Relaxed structures: FeSe

In a sheet of FeSe, every Fe atom was replaced by Mn, Co, Ni or Cu. Each began in the structure of FeSe, and the atoms and the in-plane lattice relaxed within its symmetry.

A sheet of MnSe, spin-polarized, not the ground state, relaxed in PBE (VASP):
4
Lattice="3.5915 0 0 0 3.5915 0 0 0 15.8919" pbc="T T F"
Se 0 1.796 6.382
Mn 0 0 7.946
Mn 1.796 1.796 7.946
Se 1.796 0 9.51

A sheet of CoSe, spin-polarized, relaxed in PBE (VASP):
4
Lattice="3.7413 0 0 0 3.7413 0 0 0 15.7585" pbc="T T F"
Se 0 1.871 6.529
Co 0 0 7.879
Co 1.871 1.871 7.879
Se 1.871 0 9.229

A sheet of CuSe, relaxed in PBE (VASP):
4
Lattice="3.7083 0 0 0 3.7083 0 0 0 15.7349" pbc="T T F"
Se 0 1.854 6.27
Cu 0 0 7.867
Cu 1.854 1.854 7.867
Se 1.854 0 9.465

A sheet of MnSe, held on the lattice of FeSe, spin-polarized, relaxed in PBE (VASP):
4
Lattice="3.6795 0 0 0 3.6795 0 0 0 15.806" pbc="T T F"
Se 0 1.84 6.382
Mn 0 0 7.903
Mn 1.84 1.84 7.903
Se 1.84 0 9.424
